Crystal record: PbSrHf2O6 (Amm2)

This crystal was derived from BaSrHf2O6 (Amm2; itself made from BaTiO3 by substitution) by replacing Ba by Pb.

PBE: plane-wave DFT (our DFT code), gave the structure
HSE06@PBE: hybrid DFT (GPAW), at the PBE geometry
SevenNet-l3i5: machine-learned potential, relaxed for itself

Computing times, on virtual CPUs of a shared Intel Xeon (Granite Rapids) server
Method | k-points | One run
PBE (our DFT code) | 3×6×6 | 37 s on 1 CPU
r2SCAN (our DFT code) | 3×6×6 | 45 s on 1 CPU
HSE06@PBE (GPAW) | 2×3×3 | not given
SevenNet-l3i5 | n/a | under 1 s on 1 CPU
One run is the wall time to compute the 10-atom cell from scratch, at fixed geometry with those k-points, plus any analysis of its bands, orbitals and charges, which differs between methods.

A machine-learned potential finds that this structure, once disturbed, distorts and gains at least 18 meV per atom. The HSE06@PBE k-mesh misses a band edge, which was reached by a step of 0.63 eV along the PBE bands. Spin-orbit coupling is left out of the properties listed below, though the crystal holds Pb.

data_PbSrHf2O6
_symmetry_space_group_name_H-M 'Amm2'
_symmetry_Int_Tables_number 38
_cell_length_a 8.314
_cell_length_b 5.868
_cell_length_c 5.959
_cell_angle_alpha 90
_cell_angle_beta 90
_cell_angle_gamma 90
loop_
_atom_site_label
_atom_site_fract_x
_atom_site_fract_y
_atom_site_fract_z
O1 0.2428 0.2389 0.2283
O2 0 0 0.4803
O3 0.5 0 0.465
Sr1 0 0 0.0301
Pb1 0.5 0 0.0648
Hf1 0.2474 0 0.5032

Sr has 5 O at 2.68 to 2.73 Å; Hf has 6 O at 2.04 to 2.16 Å.

At 0 K, PBE finds it unstable, with imaginary vibration at the zone centre (down to 36i cm⁻¹).

Method | Band gap (eV) | Formation energy (eV/atom) | Volume per atom (Å³) | Highest TO phonon at Γ (cm⁻¹)
PBE | 3.49 | −2.898 | 14.54 | 738
HSE06@PBE | 4.95 | n/a | n/a | n/a
SevenNet-l3i5 | n/a | −2.966 | 14.41 | 727

In PBE the gap is indirect; the valence edge is mainly O p; the conduction edge is mainly Pb p and O p.